Relaxed structures: Sr3Ga3N5

One point defect at a time was put into Sr3Ga3N5: N vacancy (site 2 of 5); Ga vacancy (site 1 of 3); Sr vacancy (site 3 of 3). The perfect cell has 44 atoms. Its lattice was held, and the atoms relaxed.

Sr3Ga3N5 (P-1), relaxed in HSE06:
{"group": "P-1", "cell": {"a": 5.925, "b": 7.195, "c": 8.675, "alpha": 108.35, "beta": 103.5, "gamma": 95.26}, "sites": [["Ga", "2i", 0.2087, 0.4549, 0.5685], ["Ga", "2i", 0.378, 0.6211, 0.285], ["Ga", "2i", 0.4089, 0.8154, 0.9728], ["N", "2i", 0.1141, 0.5535, 0.3823], ["N", "2i", 0.2464, 0.7216, 0.1097], ["N", "2i", 0.2658, 0.0268, 0.9061], ["N", "2i", 0.3393, 0.2127, 0.5269], ["N", "2i", 0.4549, 0.6094, 0.7766], ["Sr", "2i", 0.1567, 0.1542, 0.2024], ["Sr", "2i", 0.1665, 0.3622, 0.873], ["Sr", "2i", 0.319, 0.9117, 0.6091]]}

Sr3Ga3N5 (P-1), relaxed in r2SCAN+D3(BJ):
{"group": "P-1", "cell": {"a": 5.907, "b": 7.18, "c": 8.649, "alpha": 108.4, "beta": 103.68, "gamma": 95.23}, "sites": [["Ga", "2i", 0.2088, 0.4546, 0.5685], ["Ga", "2i", 0.3767, 0.6218, 0.2844], ["Ga", "2i", 0.4081, 0.8159, 0.9728], ["N", "2i", 0.1132, 0.5521, 0.3809], ["N", "2i", 0.2445, 0.7248, 0.1103], ["N", "2i", 0.2654, 0.0269, 0.9054], ["N", "2i", 0.3387, 0.212, 0.5264], ["N", "2i", 0.4561, 0.609, 0.7776], ["Sr", "2i", 0.1568, 0.1537, 0.2023], ["Sr", "2i", 0.1693, 0.3623, 0.8739], ["Sr", "2i", 0.3171, 0.9109, 0.6083]]}

A neutral N vacancy (site 2 of 5) in Sr3Ga3N5 (P-1), 44-atom cell, spin-polarized, relaxed in HSE06:
43
Lattice="-5.2598 -7.1691 -0.0104 3.8804 -2.9211 7.9239 -2.7106 4.2389 7.9008" pbc="T T T"
Sr -4.858 -6.667 1.584
N -2.712 -5.118 1.807
Ga -4.004 -3.607 2.198
Ga -1.8 -4.54 3.421
N -2.818 -2.926 3.709
N -4.455 -7.19 4.166
Ga -5.494 -5.599 4.497
Sr -5.207 -2.456 4.779
Sr 0.696 -2.402 4.812
N -1.554 -5.795 4.883
N -2.255 1.374 4.894
Ga -3.273 -6.548 5.66
N -4.556 -5.089 6.139
Sr -2.441 -3.432 6.307
Sr -0.348 -7.171 6.854
Sr -1.055 0.077 6.917
N -2.766 -7.764 7.069
N -6.2 -2.474 7.145
N -0.302 -2.369 7.134
N -3.475 -0.596 7.065
Ga -5.345 -4.181 7.689
Ga 0.447 -4.159 7.657
Ga -4.634 -1.708 8.121
Ga 1.269 -1.669 8.124
N -3.745 -3.424 8.638
N 2.055 -3.4 8.657
N -1.313 1.978 8.797
Sr -2.985 -5.934 8.924
Sr -3.753 1.285 8.913
Sr -1.67 -2.253 9.512
N 0.476 -0.719 9.662
Ga -0.79 0.743 10.169
N -2.502 -0.074 10.925
N -1.885 -7.278 10.965
Sr -4.785 -3.432 10.981
Sr 1.132 -3.438 11.025
Ga 1.387 -0.282 11.346
N 0.381 1.341 11.675
N -1.256 -2.951 12.068
Ga -2.264 -1.324 12.407
Ga -0.074 -2.309 13.575
N -1.335 -0.823 14.045
Sr 0.746 0.792 14.233

A neutral N vacancy (site 2 of 5) in Sr3Ga3N5 (P-1), 44-atom cell, spin-polarized, relaxed in PBEsol:
43
Lattice="-5.2718 -7.1351 -0.0058 3.8612 -2.8917 7.8803 -2.7168 4.2137 7.8734" pbc="T T T"
Sr -4.876 -6.628 1.576
N -2.743 -5.075 1.788
Ga -4.029 -3.551 2.166
Ga -1.833 -4.502 3.412
N -2.86 -2.895 3.707
N -4.45 -7.164 4.133
Ga -5.5 -5.577 4.467
Sr -5.228 -2.461 4.75
Sr 0.688 -2.399 4.8
N -1.564 -5.757 4.874
N -2.248 1.366 4.896
Ga -3.281 -6.523 5.646
N -4.561 -5.055 6.108
Sr -2.461 -3.401 6.279
Sr -0.364 -7.126 6.82
Sr -1.054 0.085 6.891
N -2.764 -7.745 7.051
N -6.218 -2.452 7.11
N -0.331 -2.362 7.111
N -3.443 -0.617 7.056
Ga 0.426 -4.15 7.641
Ga -5.366 -4.158 7.656
Ga -4.644 -1.7 8.092
Ga 1.252 -1.663 8.09
N -3.757 -3.419 8.614
N 2.05 -3.385 8.625
N -1.358 1.989 8.738
Sr -3.03 -5.912 8.883
Sr -3.768 1.271 8.88
Sr -1.699 -2.23 9.472
N 0.443 -0.704 9.616
Ga -0.826 0.763 10.117
N -1.932 -7.232 10.885
Sr -4.808 -3.403 10.944
N -2.537 -0.061 10.869
Sr 1.114 -3.392 10.98
Ga 1.352 -0.265 11.303
N 0.337 1.352 11.641
N -1.263 -2.934 12.002
Ga -2.28 -1.313 12.35
Ga -0.087 -2.302 13.527
N -1.348 -0.809 13.989
Sr 0.732 0.791 14.181

A neutral N vacancy (site 2 of 5) in Sr3Ga3N5 (P-1), 44-atom cell, spin-polarized, relaxed in r2SCAN:
43
Lattice="-5.2784 -7.1827 -0.0107 3.8782 -2.9146 7.9182 -2.7209 4.2477 7.9077" pbc="T T T"
Sr -4.882 -6.672 1.585
N -2.726 -5.12 1.8
Ga -4.024 -3.603 2.189
Ga -1.817 -4.541 3.42
N -2.837 -2.93 3.709
N -4.472 -7.199 4.166
Ga -5.515 -5.61 4.499
Sr -5.232 -2.467 4.776
Sr 0.695 -2.408 4.813
N -1.569 -5.792 4.888
N -2.264 1.379 4.907
Ga -3.29 -6.557 5.663
N -4.575 -5.094 6.142
Sr -2.456 -3.43 6.301
Sr -0.351 -7.173 6.853
Sr -1.057 0.083 6.924
N -2.78 -7.785 7.065
N -0.313 -2.369 7.136
N -3.483 -0.607 7.068
N -6.221 -2.476 7.15
Ga -5.368 -4.182 7.693
Ga 0.434 -4.161 7.66
Ga -4.652 -1.711 8.124
Ga 1.262 -1.669 8.121
N -3.763 -3.428 8.64
N 2.052 -3.396 8.652
N -1.328 1.997 8.8
Sr -3.018 -5.941 8.922
Sr -3.775 1.29 8.916
Sr -1.69 -2.245 9.512
N 0.464 -0.712 9.659
Ga -0.804 0.755 10.168
N -2.522 -0.066 10.923
N -1.914 -7.291 10.956
Sr -4.809 -3.427 10.988
Sr 1.122 -3.425 11.026
Ga 1.376 -0.274 11.347
N 0.373 1.351 11.675
N -1.276 -2.943 12.069
Ga -2.283 -1.315 12.408
Ga -0.089 -2.303 13.579
N -1.35 -0.809 14.045
Sr 0.741 0.803 14.238

A neutral N vacancy (site 2 of 5) in Sr3Ga3N5 (P-1), 44-atom cell, spin-polarized, relaxed in r2SCAN+D3(BJ):
43
Lattice="-5.2448 -7.1551 0.0011 3.8547 -2.9173 7.8844 -2.7139 4.226 7.869" pbc="T T T"
Sr -4.85 -6.654 1.588
N -2.713 -5.098 1.794
Ga -4.005 -3.584 2.182
Ga -1.807 -4.527 3.411
N -2.82 -2.917 3.702
N -4.452 -7.184 4.153
Ga -5.484 -5.592 4.489
Sr -5.213 -2.456 4.756
Sr 0.685 -2.406 4.796
N -1.56 -5.776 4.876
N -2.254 1.379 4.89
Ga -3.267 -6.545 5.647
N -4.546 -5.087 6.129
Sr -2.45 -3.418 6.277
Sr -0.342 -7.161 6.837
Sr -1.047 0.073 6.899
N -2.758 -7.776 7.04
N -3.46 -0.62 7.033
N -6.191 -2.473 7.119
N -0.318 -2.372 7.106
Ga 0.416 -4.163 7.64
Ga -5.344 -4.174 7.667
Ga -4.626 -1.713 8.093
Ga 1.254 -1.677 8.088
N -3.743 -3.425 8.613
N 2.035 -3.4 8.625
N -1.337 1.993 8.764
Sr -2.997 -5.922 8.883
Sr -3.768 1.28 8.872
Sr -1.679 -2.253 9.474
N 0.454 -0.711 9.608
Ga -0.811 0.748 10.122
N -1.901 -7.281 10.909
Sr -4.781 -3.428 10.947
N -2.515 -0.078 10.874
Sr 1.126 -3.43 10.989
Ga 1.363 -0.283 11.293
N 0.367 1.339 11.628
N -1.276 -2.951 12.011
Ga -2.278 -1.325 12.358
Ga -0.091 -2.314 13.522
N -1.35 -0.83 13.996
Sr 0.722 0.785 14.175

A neutral Ga vacancy (site 1 of 3) in Sr3Ga3N5 (P-1), 44-atom cell, spin-polarized, relaxed in HSE06:
43
Lattice="-5.2598 -7.1691 -0.0104 3.8804 -2.9211 7.9239 -2.7106 4.2389 7.9008" pbc="T T T"
Sr -4.859 -6.632 1.764
N -2.737 -4.993 1.763
Ga -3.979 -3.494 2.196
Ga -1.82 -4.476 3.411
N -2.876 -2.886 3.722
N -4.314 -7.291 4.247
Sr -5.29 -2.586 4.822
Sr 0.811 -2.497 4.835
N -1.591 -5.672 4.91
N -2.415 1.309 4.9
Ga -3.285 -6.394 5.641
N -4.404 -4.932 6.308
Sr -2.431 -3.254 6.273
Sr -0.978 0.18 6.552
Sr -0.415 -7.137 6.911
N -2.849 -7.714 6.993
N -3.481 -0.679 7.004
N -0.265 -2.426 7.139
N -6.283 -2.476 7.226
Ga 0.552 -4.152 7.694
Ga -5.437 -4.151 7.79
Ga -4.689 -1.677 8.114
Ga 1.286 -1.658 8.112
N 2.153 -3.385 8.65
N -3.823 -3.394 8.673
N -1.267 1.808 8.744
N -0.655 -5.189 8.774
Sr -3.098 -5.868 8.875
Sr -3.658 1.24 8.861
Sr -1.658 -2.303 9.426
N 0.515 -0.849 9.73
Ga -0.726 0.645 10.162
N -1.86 -7.207 10.742
N -2.495 -0.077 10.932
Sr 0.999 -3.417 10.962
Sr -4.531 -3.468 11.141
Ga 1.467 -0.386 11.39
N 0.472 1.295 11.651
N -1.476 -3.05 12.112
Ga -2.322 -1.336 12.414
Ga -0.17 -2.365 13.554
N -1.394 -0.85 14.059
Sr 0.771 0.693 14.257

A neutral Ga vacancy (site 1 of 3) in Sr3Ga3N5 (P-1), 44-atom cell, spin-polarized, relaxed in PBEsol:
43
Lattice="-5.2718 -7.1351 -0.0058 3.8612 -2.8917 7.8803 -2.7168 4.2137 7.8734" pbc="T T T"
N -2.776 -4.926 1.736
Sr -4.897 -6.515 1.852
Ga -4.073 -3.461 2.191
Ga -1.863 -4.448 3.395
N -2.916 -2.863 3.728
N -4.313 -7.26 4.215
Sr -5.297 -2.691 4.799
Sr 0.778 -2.471 4.79
N -1.593 -5.64 4.896
N -2.433 1.315 4.887
Ga -3.329 -6.357 5.594
N -4.393 -4.922 6.318
Sr -2.444 -3.274 6.266
Sr -0.955 0.2 6.503
N -2.838 -7.719 6.94
Sr -0.43 -7.084 6.878
N -3.441 -0.68 7.016
N -0.277 -2.382 7.097
N -6.292 -2.454 7.19
Ga 0.539 -4.111 7.653
Ga -5.444 -4.135 7.762
Ga -4.702 -1.657 8.095
Ga 1.289 -1.637 8.079
N 2.144 -3.363 8.614
N -0.709 -5.088 8.712
N -3.852 -3.351 8.688
N -1.286 1.782 8.682
Sr -3.128 -5.832 8.816
Sr -3.669 1.234 8.842
Sr -1.693 -2.289 9.378
N 0.49 -0.864 9.693
Ga -0.75 0.632 10.113
N -1.913 -7.129 10.652
Sr 0.955 -3.387 10.912
N -2.528 -0.09 10.858
Sr -4.597 -3.456 11.11
Ga 1.539 -0.357 11.311
N 0.424 1.27 11.607
N -1.467 -3.05 12.069
Ga -2.336 -1.335 12.343
Ga -0.181 -2.374 13.511
N -1.404 -0.841 13.997
Sr 0.751 0.721 14.205

A neutral Ga vacancy (site 1 of 3) in Sr3Ga3N5 (P-1), 44-atom cell, spin-polarized, relaxed in r2SCAN:
43
Lattice="-5.2784 -7.1827 -0.0107 3.8782 -2.9146 7.9182 -2.7209 4.2477 7.9077" pbc="T T T"
Sr -4.881 -6.644 1.795
N -2.747 -5.004 1.765
Ga -4.012 -3.513 2.197
Ga -1.831 -4.479 3.412
N -2.894 -2.895 3.722
N -4.338 -7.286 4.266
Sr -5.317 -2.633 4.82
Sr 0.805 -2.491 4.829
N -1.598 -5.668 4.918
N -2.432 1.314 4.896
Ga -3.316 -6.374 5.632
N -4.419 -4.934 6.33
Sr -2.445 -3.263 6.276
Sr -0.961 0.195 6.542
Sr -0.43 -7.143 6.903
N -2.877 -7.747 6.958
N -3.481 -0.68 7.018
N -0.274 -2.426 7.138
N -6.305 -2.472 7.232
Ga 0.543 -4.151 7.691
Ga -5.459 -4.151 7.794
Ga -4.71 -1.673 8.118
Ga 1.28 -1.657 8.107
N 2.145 -3.381 8.647
N -3.846 -3.384 8.686
N -0.674 -5.185 8.769
N -1.283 1.839 8.761
Sr -3.131 -5.87 8.858
Sr -3.682 1.248 8.869
Sr -1.683 -2.281 9.424
N 0.505 -0.839 9.719
Ga -0.733 0.658 10.163
N -1.882 -7.218 10.723
N -2.508 -0.076 10.93
Sr 0.968 -3.417 10.955
Sr -4.568 -3.46 11.152
Ga 1.484 -0.374 11.374
N 0.473 1.3 11.65
N -1.492 -3.05 12.119
Ga -2.336 -1.331 12.417
Ga -0.183 -2.369 13.56
N -1.405 -0.848 14.067
Sr 0.762 0.709 14.257

A neutral Ga vacancy (site 1 of 3) in Sr3Ga3N5 (P-1), 44-atom cell, spin-polarized, relaxed in r2SCAN+D3(BJ):
43
Lattice="-5.2448 -7.1551 0.0011 3.8547 -2.9173 7.8844 -2.7139 4.226 7.869" pbc="T T T"
Sr -4.845 -6.625 1.795
N -2.73 -4.98 1.759
Ga -3.992 -3.497 2.194
Ga -1.817 -4.463 3.403
N -2.874 -2.88 3.715
N -4.326 -7.265 4.248
Sr -5.298 -2.627 4.802
Sr 0.796 -2.481 4.81
N -1.589 -5.649 4.907
N -2.416 1.309 4.881
Ga -3.303 -6.355 5.61
N -4.408 -4.922 6.298
Sr -2.439 -3.258 6.255
Sr -0.959 0.178 6.523
N -2.865 -7.727 6.93
Sr -0.428 -7.13 6.884
N -3.455 -0.691 6.988
N -0.277 -2.428 7.107
N -6.278 -2.465 7.203
Ga 0.536 -4.147 7.662
Ga -5.436 -4.142 7.762
Ga -4.684 -1.674 8.087
Ga 1.274 -1.662 8.075
N 2.135 -3.381 8.614
N -0.68 -5.171 8.739
N -3.826 -3.382 8.654
N -1.285 1.828 8.728
Sr -3.121 -5.856 8.828
Sr -3.674 1.241 8.826
Sr -1.673 -2.295 9.391
N 0.497 -0.848 9.678
Ga -0.736 0.644 10.122
N -1.871 -7.214 10.68
Sr 0.972 -3.419 10.915
N -2.498 -0.088 10.882
Sr -4.542 -3.459 11.109
Ga 1.478 -0.388 11.325
N 0.472 1.285 11.604
N -1.492 -3.06 12.066
Ga -2.327 -1.34 12.367
Ga -0.185 -2.386 13.503
N -1.4 -0.87 14.014
Sr 0.747 0.688 14.189

A neutral Sr vacancy (site 3 of 3) in Sr3Ga3N5 (P-1), 44-atom cell, spin-polarized, relaxed in HSE06:
43
Lattice="-5.2598 -7.1691 -0.0104 3.8804 -2.9211 7.9239 -2.7106 4.2389 7.9008" pbc="T T T"
Sr -4.934 -6.578 1.695
N -2.831 -5.053 1.725
Ga -4.047 -3.463 2.381
Ga -1.786 -4.63 3.327
N -2.564 -2.903 3.583
N -4.5 -7.163 4.21
Ga -5.46 -5.471 4.554
Sr 0.531 -2.437 4.732
N -1.556 -5.885 4.813
N -2.227 1.427 4.915
Ga -3.259 -6.588 5.668
Sr -2.79 -3.189 6.097
N -4.528 -5.133 6.224
Sr -1.022 0.05 6.912
Sr -0.324 -7.104 7.005
N -2.733 -7.788 7.069
N -0.32 -2.451 7.119
N -3.461 -0.588 7.066
N -6.192 -2.482 7.241
Ga -5.336 -4.224 7.74
Ga 0.53 -4.144 7.682
Ga 1.286 -1.679 8.107
Ga -4.591 -1.665 8.175
N 2.129 -3.38 8.625
N -3.796 -3.388 8.664
N -0.595 -5.198 8.845
N -1.288 1.932 8.828
Sr -3 -5.885 8.902
Sr -3.743 1.327 8.942
Sr -1.613 -2.486 9.408
N 0.493 -0.804 9.679
Ga -0.807 0.618 10.163
N -1.84 -7.295 10.909
N -2.502 -0.212 10.864
Sr -4.872 -3.538 10.975
Sr 1.14 -3.459 11
Ga 1.434 -0.253 11.335
N 0.285 1.273 11.666
N -1.097 -2.825 12.013
Ga -2.318 -1.336 12.426
Ga -0.015 -2.256 13.618
N -1.377 -0.869 14.061
Sr 0.739 0.874 14.152

A neutral Sr vacancy (site 3 of 3) in Sr3Ga3N5 (P-1), 44-atom cell, spin-polarized, relaxed in PBEsol (doubtful):
43
Lattice="-5.2718 -7.1351 -0.0058 3.8612 -2.8917 7.8803 -2.7168 4.2137 7.8734" pbc="T T T"
Sr -4.918 -6.592 1.646
N -2.824 -5.004 1.763
Ga -4.102 -3.465 2.358
Ga -1.796 -4.59 3.372
N -2.637 -2.888 3.571
N -4.456 -7.133 4.185
Ga -5.461 -5.465 4.523
N -1.546 -5.829 4.836
Sr 0.587 -2.433 4.759
N -2.203 1.396 4.89
Ga -3.249 -6.549 5.652
Sr -2.862 -3.121 6.088
N -4.542 -5.124 6.22
Sr -0.315 -7.126 6.86
Sr -1.034 0.073 6.901
N -2.724 -7.8 7.009
N -0.373 -2.423 7.095
N -3.432 -0.564 7.107
N -6.23 -2.439 7.255
Ga 0.474 -4.126 7.638
Ga -5.405 -4.153 7.707
Ga 1.271 -1.67 8.046
Ga -4.641 -1.653 8.133
N -3.807 -3.378 8.635
N 2.088 -3.365 8.591
Sr -3.039 -5.858 8.81
N -0.654 -5.169 8.785
N -1.357 1.954 8.781
Sr -3.789 1.3 8.914
Sr -1.656 -2.439 9.417
N 0.462 -0.766 9.596
Ga -0.852 0.653 10.103
N -1.889 -7.279 10.822
N -2.54 -0.161 10.824
Sr 1.037 -3.407 10.947
Sr -4.835 -3.503 10.959
Ga 1.414 -0.255 11.266
N 0.265 1.268 11.607
N -1.137 -2.832 12.006
Ga -2.274 -1.332 12.346
Ga -0.042 -2.278 13.546
N -1.356 -0.798 13.997
Sr 0.811 0.855 14.103

A neutral Sr vacancy (site 3 of 3) in Sr3Ga3N5 (P-1), 44-atom cell, spin-polarized, relaxed in r2SCAN:
43
Lattice="-5.2784 -7.1827 -0.0107 3.8782 -2.9146 7.9182 -2.7209 4.2477 7.9077" pbc="T T T"
Sr -4.955 -6.604 1.67
N -2.832 -5.029 1.71
Ga -4.095 -3.462 2.368
Ga -1.791 -4.645 3.335
N -2.595 -2.929 3.555
N -4.512 -7.166 4.215
Ga -5.476 -5.474 4.555
N -1.568 -5.89 4.819
Sr 0.569 -2.449 4.756
N -2.224 1.435 4.919
Ga -3.276 -6.598 5.67
Sr -2.818 -3.184 6.101
N -4.555 -5.142 6.24
Sr -1.017 0.059 6.921
Sr -0.332 -7.138 6.984
N -2.76 -7.816 7.057
N -0.343 -2.453 7.12
N -3.452 -0.576 7.076
N -6.23 -2.458 7.3
Ga -5.393 -4.189 7.746
Ga 0.51 -4.149 7.677
Ga -4.615 -1.663 8.144
Ga 1.272 -1.687 8.102
N 2.111 -3.383 8.627
N -3.813 -3.382 8.657
N -0.634 -5.193 8.83
N -1.303 1.945 8.844
Sr -3.05 -5.884 8.873
Sr -3.764 1.327 8.941
Sr -1.634 -2.487 9.419
N 0.48 -0.803 9.677
Ga -0.824 0.624 10.165
N -1.866 -7.296 10.9
N -2.523 -0.205 10.877
Sr -4.894 -3.542 10.973
Sr 1.129 -3.441 11.006
Ga 1.428 -0.241 11.331
N 0.278 1.279 11.665
N -1.109 -2.818 12.025
Ga -2.325 -1.34 12.433
Ga -0.025 -2.247 13.616
N -1.382 -0.841 14.063
Sr 0.785 0.884 14.167

A neutral Sr vacancy (site 3 of 3) in Sr3Ga3N5 (P-1), 44-atom cell, spin-polarized, relaxed in r2SCAN+D3(BJ):
43
Lattice="-5.2448 -7.1551 0.0011 3.8547 -2.9173 7.8844 -2.7139 4.226 7.869" pbc="T T T"
Sr -4.917 -6.584 1.672
N -2.822 -5.008 1.703
Ga -4.07 -3.441 2.371
Ga -1.783 -4.632 3.323
N -2.565 -2.909 3.551
N -4.493 -7.149 4.202
Ga -5.447 -5.456 4.547
Sr 0.542 -2.447 4.722
N -1.563 -5.867 4.811
N -2.217 1.429 4.9
Ga -3.254 -6.584 5.654
Sr -2.8 -3.179 6.081
N -4.526 -5.134 6.229
Sr -1.012 0.048 6.896
N -2.735 -7.803 7.033
Sr -0.32 -7.128 6.962
N -0.349 -2.454 7.084
N -3.429 -0.584 7.05
N -6.193 -2.456 7.257
Ga 0.501 -4.144 7.642
Ga -5.368 -4.182 7.72
Ga -4.586 -1.665 8.117
Ga 1.264 -1.691 8.064
N -3.793 -3.38 8.633
N 2.098 -3.382 8.592
Sr -3.037 -5.872 8.839
N -0.634 -5.178 8.802
N -1.313 1.942 8.812
Sr -3.761 1.319 8.897
Sr -1.621 -2.496 9.386
N 0.472 -0.804 9.627
Ga -0.832 0.612 10.117
N -2.516 -0.232 10.82
N -1.856 -7.275 10.867
Sr -4.864 -3.543 10.938
Sr 1.13 -3.437 10.965
Ga 1.414 -0.248 11.282
N 0.262 1.264 11.619
N -1.116 -2.844 11.98
Ga -2.319 -1.357 12.379
Ga -0.029 -2.264 13.559
N -1.378 -0.859 14.003
Sr 0.761 0.866 14.102
